Computed properties of Fe3Pt4Ni5 (Pmmm)

The starting structure is that of Ni3Fe (Pm-3m), with 4/9 of the Ni replaced by Pt in one ordered arrangement.

How was it computed?
PBEsol: plane-wave DFT (VASP), gave the structure
MACE-MPA-0: machine-learned potential, relaxed for itself
r2SCAN: meta-GGA DFT (VASP), at the PBEsol geometry

Computing times, on virtual CPUs of a shared server
Method | k-points | One run
PBEsol (VASP) | 9×9×3 | 2.7 min on 12 CPUs
r2SCAN (VASP) | 9×9×3 | 13 min on 8 CPUs
MACE-MPA-0 | n/a | under 1 s on 1 CPU
One run is the wall time to compute the 12-atom cell from scratch, at fixed geometry with those k-points, plus any analysis of its bands, orbitals and charges, which differs between methods.

The spins were started parallel, and another order may lie lower. The k-mesh alone can make changes of about 3% in the density of states, so its trend here is hardly resolved.

Where are the atoms?
{"space_group": "Pmmm (No. 47)", "abc_angstrom": [3.629, 3.695, 11.049], "angles": [90, 90, 90], "sites": [["Fe", "1a", 0, 0, 0], ["Fe", "2q", 0, 0, 0.338], ["Ni", "2r", 0, 0.5, 0.1755], ["Ni", "2t", 0.5, 0.5, 0.3375], ["Ni", "1d", 0.5, 0, 0.5], ["Pt", "1f", 0.5, 0.5, 0], ["Pt", "2s", 0.5, 0, 0.1766], ["Pt", "1g", 0, 0.5, 0.5]]}

What is known of its stability?
At 0 K, MACE-MPA-0 finds no imaginary vibration in a supercell of 48 atoms.

What does the calculation predict?
Method | Formation energy (eV/atom) | Spin moment per atom (μB) | Volume per atom (Å³) | Bulk modulus (GPa)
PBEsol | −0.157 | 1.13 | 12.35 | n/a
MACE-MPA-0 | −0.185 | n/a | 12.98 | 213
r2SCAN | n/a | 1.29 | n/a | n/a

It has no band gap in PBEsol, and the states at the Fermi level are mainly Ni d and Fe d.